Relaxed structures: HfZrNb2N4

One point defect at a time was put into HfZrNb2N4: Nb-on-Zr antisite; Hf vacancy. The perfect cell has 32 atoms. Its lattice was held, and the atoms relaxed.

HfZrNb2N4 (P3m1), relaxed in PBEsol:
{"group": "P3m1", "cell": {"a": 3.045, "c": 10.944}, "sites": [["Hf", "1c", "2/3", "1/3", 0.6237], ["N", "1b", "1/3", "2/3", 0.2439], ["N", "1b", "1/3", "2/3", 0.5029], ["N", "1b", "1/3", "2/3", 0.7543], ["N", "1b", "1/3", "2/3", 0.9991], ["Nb", "1a", 0, 0, 0.8749], ["Nb", "1c", "2/3", "1/3", 0.1245], ["Zr", "1a", 0, 0, 0.3768]]}

HfZrNb2N4 (P3m1), relaxed in r2SCAN+SOC:
{"group": "P3m1", "cell": {"a": 3.063, "c": 11.038}, "sites": [["Hf", "1c", "2/3", "1/3", 0.6229], ["N", "1b", "1/3", "2/3", 0.2448], ["N", "1b", "1/3", "2/3", 0.5037], ["N", "1b", "1/3", "2/3", 0.7529], ["N", "1b", "1/3", "2/3", 0.9988], ["Nb", "1a", 0, 0, 0.8744], ["Nb", "1c", "2/3", "1/3", 0.1248], ["Zr", "1a", 0, 0, 0.3777]]}

A neutral Nb-on-Zr antisite in HfZrNb2N4 (P3m1), 32-atom cell, relaxed in r2SCAN:
{"group": "P3m1", "cell": {"a": 6.127, "c": 11.04}, "sites": [["Hf", "1c", "2/3", "1/3", 0.6227], ["Hf", "3d", 0.1667, 0.3333, 0.6235], ["N", "1a", 0, 0, 0.2443], ["N", "1a", 0, 0, 0.5024], ["N", "1a", 0, 0, 0.753], ["N", "1a", 0, 0, 0.9987], ["N", "3d", 0.0036, 0.5018, 0.5026], ["N", "3d", 0.0058, 0.5029, 0.2461], ["N", "3d", 0.5004, 0.0007, 0.9992], ["N", "3d", 0.5005, 0.001, 0.753], ["Nb", "1b", "1/3", "2/3", 0.3791], ["Nb", "1b", "1/3", "2/3", 0.8745], ["Nb", "1c", "2/3", "1/3", 0.1254], ["Nb", "3d", 0.1671, 0.3341, 0.1249], ["Nb", "3d", 0.3335, 0.1668, 0.8743], ["Zr", "3d", 0.3329, 0.1665, 0.3763]]}

A neutral Nb-on-Zr antisite in HfZrNb2N4 (P3m1), 32-atom cell, relaxed in PBEsol:
{"group": "P3m1", "cell": {"a": 6.091, "c": 10.944}, "sites": [["Hf", "1b", "1/3", "2/3", 0.623], ["Hf", "3d", 0.3333, 0.1667, 0.624], ["N", "1c", "2/3", "1/3", 0.2435], ["N", "1c", "2/3", "1/3", 0.5018], ["N", "1c", "2/3", "1/3", 0.7543], ["N", "1c", "2/3", "1/3", 0.999], ["N", "3d", 0.1635, 0.3269, 0.2455], ["N", "3d", 0.1647, 0.3294, 0.5015], ["N", "3d", 0.1671, 0.3343, 0.9996], ["N", "3d", 0.1672, 0.3344, 0.7542], ["Nb", "1a", 0, 0, 0.3785], ["Nb", "1a", 0, 0, 0.875], ["Nb", "1b", "1/3", "2/3", 0.1254], ["Nb", "3d", 0.0001, 0.5001, 0.8748], ["Nb", "3d", 0.3326, 0.1663, 0.1246], ["Zr", "3d", 0.5003, 0.0007, 0.3757]]}

A neutral Nb-on-Zr antisite in HfZrNb2N4 (P3m1), 32-atom cell, relaxed in r2SCAN+SOC:
{"group": "P3m1", "cell": {"a": 6.126, "c": 11.038}, "sites": [["Hf", "1c", "2/3", "1/3", 0.6227], ["Hf", "3d", "1/6", "1/3", 0.6234], ["N", "1a", 0, 0, 0.2444], ["N", "1a", 0, 0, 0.5025], ["N", "1a", 0, 0, 0.753], ["N", "1a", 0, 0, 0.9986], ["N", "3d", 0.0036, 0.5018, 0.5027], ["N", "3d", 0.0058, 0.5029, 0.2461], ["N", "3d", 0.5004, 0.0008, 0.9992], ["N", "3d", 0.5005, 0.001, 0.7529], ["Nb", "1b", "1/3", "2/3", 0.3792], ["Nb", "1b", "1/3", "2/3", 0.8744], ["Nb", "1c", "2/3", "1/3", 0.1254], ["Nb", "3d", 0.1671, 0.3341, 0.1249], ["Nb", "3d", 0.3335, 0.1668, 0.8743], ["Zr", "3d", 0.3329, 0.1665, 0.3764]]}

A neutral Hf vacancy in HfZrNb2N4 (P3m1), 32-atom cell, relaxed in r2SCAN:
{"group": "P3m1", "cell": {"a": 6.127, "c": 11.04}, "sites": [["Hf", "3d", 0.5052, 0.0104, 0.6261], ["N", "1b", "1/3", "2/3", 0.2442], ["N", "1b", "1/3", "2/3", 0.508], ["N", "1b", "1/3", "2/3", 0.7516], ["N", "1b", "1/3", "2/3", 0.999], ["N", "3d", 0.3304, 0.1652, 0.9995], ["N", "3d", 0.3311, 0.1655, 0.2435], ["N", "3d", 0.3459, 0.1729, 0.756], ["N", "3d", 0.3474, 0.1737, 0.4993], ["Nb", "1a", 0, 0, 0.1239], ["Nb", "1c", "2/3", "1/3", 0.8776], ["Nb", "3d", 0.0021, 0.501, 0.1245], ["Nb", "3d", 0.165, 0.33, 0.8704], ["Zr", "1c", "2/3", "1/3", 0.3711], ["Zr", "3d", 0.163, 0.326, 0.381]]}

A neutral Hf vacancy in HfZrNb2N4 (P3m1), 32-atom cell, relaxed in PBEsol:
{"group": "P3m1", "cell": {"a": 6.091, "c": 10.944}, "sites": [["Hf", "3d", 0.5047, 0.0095, 0.6261], ["N", "1b", "1/3", "2/3", 0.2438], ["N", "1b", "1/3", "2/3", 0.5069], ["N", "1b", "1/3", "2/3", 0.7528], ["N", "1b", "1/3", "2/3", 0.9986], ["N", "3d", 0.3303, 0.1651, 0.9996], ["N", "3d", 0.3306, 0.1653, 0.2428], ["N", "3d", 0.3442, 0.1721, 0.757], ["N", "3d", 0.3453, 0.1727, 0.4994], ["Nb", "1a", 0, 0, 0.1238], ["Nb", "1c", "2/3", "1/3", 0.8782], ["Nb", "3d", 0.0017, 0.5009, 0.1243], ["Nb", "3d", 0.1652, 0.3303, 0.8708], ["Zr", "1c", "2/3", "1/3", 0.3712], ["Zr", "3d", 0.1641, 0.3281, 0.3803]]}

A neutral Hf vacancy in HfZrNb2N4 (P3m1), 32-atom cell, relaxed in r2SCAN+SOC:
{"group": "P3m1", "cell": {"a": 6.126, "c": 11.038}, "sites": [["Hf", "3d", 0.5052, 0.0104, 0.6261], ["N", "1b", "1/3", "2/3", 0.2442], ["N", "1b", "1/3", "2/3", 0.5081], ["N", "1b", "1/3", "2/3", 0.7515], ["N", "1b", "1/3", "2/3", 0.9989], ["N", "3d", 0.3304, 0.1652, 0.9994], ["N", "3d", 0.3311, 0.1656, 0.2436], ["N", "3d", 0.346, 0.173, 0.7559], ["N", "3d", 0.3475, 0.1738, 0.4994], ["Nb", "1a", 0, 0, 0.1239], ["Nb", "1c", "2/3", "1/3", 0.8776], ["Nb", "3d", 0.0021, 0.501, 0.1245], ["Nb", "3d", 0.165, 0.33, 0.8703], ["Zr", "1c", "2/3", "1/3", 0.3711], ["Zr", "3d", 0.163, 0.3259, 0.381]]}
